Relaxed structures: In4As3P

In In4As3P, every As atom was replaced by N or Sb. Each began in the structure of In4As3P, and the atoms and the lattice relaxed within its symmetry.

In4As3P (Cm), relaxed in BEEF-vdW (VASP):
{"group": "Cm", "cell": {"a": 16.181, "b": 4.353, "c": 7.533, "beta": 117.74}, "sites": [["As", "2a", 0.1851, 0, 0.5188], ["As", "2a", 0.1884, 0.5, 0.021], ["As", "2a", 0.4372, 0.5, 0.6048], ["In", "2a", 0.2497, 0.5, 0.4173], ["In", "2a", 0.2542, 0, 0.9197], ["In", "2a", 0.4964, 0.5, 0.3238], ["In", "2a", 0.4997, 0, 0.8392], ["P", "2a", 0.4374, 0, 0.1035]]}

In4As3P (Cm), relaxed in r2SCAN+rVV10 (our DFT code):
{"group": "Cm", "cell": {"a": 15.812, "b": 4.258, "c": 7.368, "beta": 117.76}, "sites": [["As", "2a", 0.0627, 0, 0.3952], ["As", "2a", 0.3117, 0, 0.9792], ["As", "2a", 0.3148, 0.5, 0.481], ["In", "2a", 0.0002, 0.5, 0.1614], ["In", "2a", 0.0033, 0, 0.6751], ["In", "2a", 0.2463, 0.5, 0.0808], ["In", "2a", 0.2503, 0, 0.5828], ["P", "2a", 0.0625, 0.5, 0.8962]]}

In4Sb3P (Cm), relaxed in BEEF-vdW (VASP):
{"group": "Cm", "cell": {"a": 17.09, "b": 4.596, "c": 7.952, "beta": 117.65}, "sites": [["In", "2a", 0.2491, 0.5, 0.4176], ["In", "2a", 0.262, 0, 0.9256], ["In", "2a", 0.4908, 0.5, 0.3074], ["In", "2a", 0.4987, 0, 0.8505], ["P", "2a", 0.4376, 0, 0.1023], ["Sb", "2a", 0.1821, 0, 0.5166], ["Sb", "2a", 0.1906, 0.5, 0.0214], ["Sb", "2a", 0.4372, 0.5, 0.6066]]}

In4Sb3P (Cm), relaxed in r2SCAN+rVV10 (our DFT code):
{"group": "Cm", "cell": {"a": 16.695, "b": 4.487, "c": 7.768, "beta": 117.69}, "sites": [["In", "2a", 0.2492, 0.5, 0.418], ["In", "2a", 0.2619, 0, 0.9246], ["In", "2a", 0.4903, 0.5, 0.3077], ["In", "2a", 0.4993, 0, 0.8508], ["P", "2a", 0.4378, 0, 0.1029], ["Sb", "2a", 0.1815, 0, 0.5162], ["Sb", "2a", 0.1907, 0.5, 0.0212], ["Sb", "2a", 0.4375, 0.5, 0.6069]]}

In4Sb3P (Cm), relaxed in HSE06 (our DFT code):
{"group": "Cm", "cell": {"a": 16.699, "b": 4.508, "c": 7.782, "beta": 117.72}, "sites": [["In", "2a", 0.0012, 0.5, 0.1517], ["In", "2a", 0.0086, 0, 0.6909], ["In", "2a", 0.2388, 0.5, 0.0739], ["In", "2a", 0.2518, 0, 0.5827], ["P", "2a", 0.062, 0.5, 0.8973], ["Sb", "2a", 0.0629, 0, 0.3939], ["Sb", "2a", 0.3091, 0, 0.9786], ["Sb", "2a", 0.3174, 0.5, 0.4827]]}

In4Sb3P (Cm), relaxed in LDA (CP2K):
{"group": "Cm", "cell": {"a": 16.538, "b": 4.453, "c": 7.694, "beta": 117.68}, "sites": [["In", "2a", 0.0007, 0.5, 0.1498], ["In", "2a", 0.0097, 0, 0.6923], ["In", "2a", 0.2384, 0.5, 0.0754], ["In", "2a", 0.2508, 0, 0.5816], ["P", "2a", 0.0622, 0.5, 0.8971], ["Sb", "2a", 0.0625, 0, 0.393], ["Sb", "2a", 0.3092, 0, 0.9786], ["Sb", "2a", 0.3184, 0.5, 0.4838]]}

In4Sb3P (Cm), held on the lattice of In4As3P, relaxed in r2SCAN (our DFT code):
{"group": "Cm", "cell": {"a": 15.875, "b": 4.277, "c": 7.4, "beta": 117.78}, "sites": [["In", "2a", 0.0063, 0.5, 0.82], ["In", "2a", 0.2537, 0.5, 0.4726], ["In", "2a", 0.2617, 0, 0.9533], ["In", "2a", 0.4846, 0.5, 0.2603], ["P", "2a", 0.4357, 0, 0.0608], ["Sb", "2a", 0.172, 0, 0.5407], ["Sb", "2a", 0.1955, 0.5, 0.0674], ["Sb", "2a", 0.4387, 0.5, 0.5732]]}

In4Sb3P (Cm), held on the lattice of In4As3P, relaxed in PBEsol (our DFT code):
{"group": "Cm", "cell": {"a": 15.812, "b": 4.261, "c": 7.37, "beta": 117.77}, "sites": [["In", "2a", 0.0134, 0, 0.7671], ["In", "2a", 0.2371, 0.5, 0.0221], ["In", "2a", 0.2412, 0, 0.4902], ["In", "2a", 0.4904, 0, 0.2022], ["P", "2a", 0.0684, 0.5, 0.9686], ["Sb", "2a", 0.0633, 0, 0.453], ["Sb", "2a", 0.3055, 0, 0.9065], ["Sb", "2a", 0.3325, 0.5, 0.442]]}

In4Sb3P (Cm), held on the lattice of In4As3P, relaxed in HSE06 (our DFT code):
{"group": "Cm", "cell": {"a": 15.865, "b": 4.275, "c": 7.404, "beta": 117.81}, "sites": [["In", "2a", 0.016, 0, 0.7308], ["In", "2a", 0.2382, 0.5, 0.0541], ["In", "2a", 0.2479, 0, 0.5387], ["In", "2a", 0.4942, 0, 0.1731], ["P", "2a", 0.0631, 0.5, 0.9304], ["Sb", "2a", 0.0613, 0, 0.4189], ["Sb", "2a", 0.3041, 0, 0.9407], ["Sb", "2a", 0.327, 0.5, 0.465]]}
